Tetragonal ZrV2Ge2 from first principles

This crystal was derived from TiTa2Ge2 (P4/mbm) by replacing Ta by V, then replacing Ti by Zr.

Method
r2SCAN: meta-GGA DFT (VASP), gave the structure
PBEsol: plane-wave DFT (GPAW), relaxed for itself
PET-OMat-S: machine-learned potential, relaxed for itself
LDA: plane-wave DFT (VASP), at the r2SCAN geometry

Computing times, on virtual CPUs of a shared Intel Xeon server
Method | k-points | One run
r2SCAN (VASP) | 5×5×10 | not given
r2SCAN (GPAW) | 5×5×10 | 2.3 min on 6 CPUs
PBEsol (GPAW) | 5×5×10 | 2.7 min on 2 CPUs
LDA (VASP) | 5×5×10 | not given
MS-PBEl (VASP) | 5×5×10 | not given
r2SCAN+rVV10 (VASP) | 5×5×10 | not given
PET-OMat-S | n/a | under 1 s on 1 CPU
One run is the wall time to compute the 10-atom cell from scratch, at fixed geometry with those k-points, plus any analysis of its bands, orbitals and charges, which differs between methods.

The density of states is a broadened average over interpolated bands, and can be 20% or more from the value at the Fermi level itself.

Structure
data_ZrV2Ge2
_symmetry_space_group_name_H-M 'P4/mbm'
_symmetry_Int_Tables_number 127
_cell_length_a 6.89
_cell_length_b 6.89
_cell_length_c 3.316
_cell_angle_alpha 90
_cell_angle_beta 90
_cell_angle_gamma 90
loop_
_atom_site_label
_atom_site_fract_x
_atom_site_fract_y
_atom_site_fract_z
Zr1 0 0 0
Ge1 0.1303 0.3697 0
V1 0.3339 0.1661 0.5

Stability
At 0 K, PET-OMat-S finds no imaginary vibration in a supercell of 20 atoms.

Properties
Property | r2SCAN | PBEsol | PET-OMat-S | LDA
Formation energy (eV/atom) | −0.392 | −0.428 | −0.364 | n/a
Volume per atom (Å³) | 15.74 | 15.45 | 16.00 | n/a
Bulk modulus (GPa) | n/a | n/a | 144 | n/a
Density of states within 0.4 eV of E_F (states/eV per atom) | 0.58 | 0.72 | n/a | 0.72

It has no band gap in r2SCAN, and the states at the Fermi level are mainly V d.